Relaxed structures: WSSe

In a sheet of WSSe, a fraction x of the W atoms was replaced by Mo. Every composition used one cell of 12 atoms with 4 of these sites, and the atoms and the in-plane lattice relaxed.

A sheet of MoW3S4Se4, relaxed in PBEsol (VASP):
12
Lattice="6.4157 0 0 -3.2079 5.5562 0 0 0 16.24" pbc="T T F"
Se 1.602 0.927 6.501
Se 4.814 0.927 6.501
Se 0 3.702 6.501
Se 3.208 3.704 6.503
W 3.208 1.847 8.21
Mo 0 1.852 8.202
W -1.599 4.633 8.21
W 1.599 4.633 8.21
S 1.604 0.926 9.738
S 4.812 0.926 9.738
S 0 3.704 9.738
S 3.208 3.704 9.74

A sheet of MoWS2Se2, relaxed in PBEsol (VASP):
12
Lattice="6.4138 0 0 -3.2069 5.5545 0 0 0 16.2367" pbc="T T F"
Se 1.605 0.927 6.503
Se 4.809 0.925 6.501
Se 0.002 3.704 6.503
Se 3.205 3.702 6.501
W -0.004 1.849 8.21
Mo 3.211 1.854 8.202
W -1.608 4.626 8.21
Mo 1.608 4.631 8.202
S 1.603 0.926 9.736
S 4.81 0.926 9.733
S 0 3.703 9.736
S 3.207 3.703 9.733

A sheet of Mo3WS4Se4, relaxed in PBEsol (VASP):
12
Lattice="6.4108 0 0 -3.2054 5.5519 0 0 0 16.2334" pbc="T T F"
Se 1.604 0.924 6.503
Se 4.806 0.924 6.503
Se 0 3.703 6.503
Se 3.205 3.701 6.501
W 0 1.851 8.211
Mo 3.205 1.855 8.202
Mo -1.607 4.624 8.202
Mo 1.607 4.624 8.202
S 1.603 0.925 9.731
S 4.808 0.925 9.731
S 0 3.701 9.731
S 3.205 3.701 9.728
